BiTaAs2Cl2 (P-6m2)

The starting structure is that of MoSe2 (P6_3/mmc), with Se replaced by equal parts of As and Cl and Mo replaced by equal parts of Bi and Ta in one ordered arrangement.

GPAW relaxed the cell in PBE+D3(BJ), with GPAW's PBE PAW data sets, plane waves to 550 eV, Gaussian smearing of 0.1 eV, D3(BJ) dispersion.

Computing times, on virtual CPUs of a shared server
Method | k-points | One run
PBE+D3(BJ) (GPAW) | 14×14×3 | 2.2 min on 2 CPUs
r2SCAN+rVV10 (VASP) | 14×14×3 | not given
One run is the wall time to compute the 6-atom cell from scratch, at fixed geometry with those k-points, plus any analysis of its bands, orbitals and charges, which differs between methods.

A machine-learned potential finds that this structure, once disturbed, distorts and gains at least 187 meV per atom. The density of states is a broadened average over interpolated bands, and can be 20% or more from the value at the Fermi level itself.

Property | PBE+D3(BJ)
Formation energy (eV/atom) | −0.146
Volume per atom (Å³) | 21.41
Density of states at E_F (states/eV per atom) | 0.51

It has no band gap in PBE+D3(BJ), and the states at the Fermi level are mainly Ta d and As p.

The crystal is hexagonal (P-6m2). Its primitive cell in JSON:
{"lattice_angstrom": [[3.1406, 0.0, 0.0], [-1.5703, 2.7199, 0.0], [0.0, 0.0, 15.0415]], "species": ["Cl", "Cl", "As", "As", "Ta", "Bi"], "fractional": [[0.6667, 0.3333, 0.1187], [0.6667, 0.3333, 0.8813], [0.3333, 0.6667, 0.6745], [0.3333, 0.6667, 0.3255], [0.3333, 0.6667, 0.0], [0.6667, 0.3333, 0.5]]}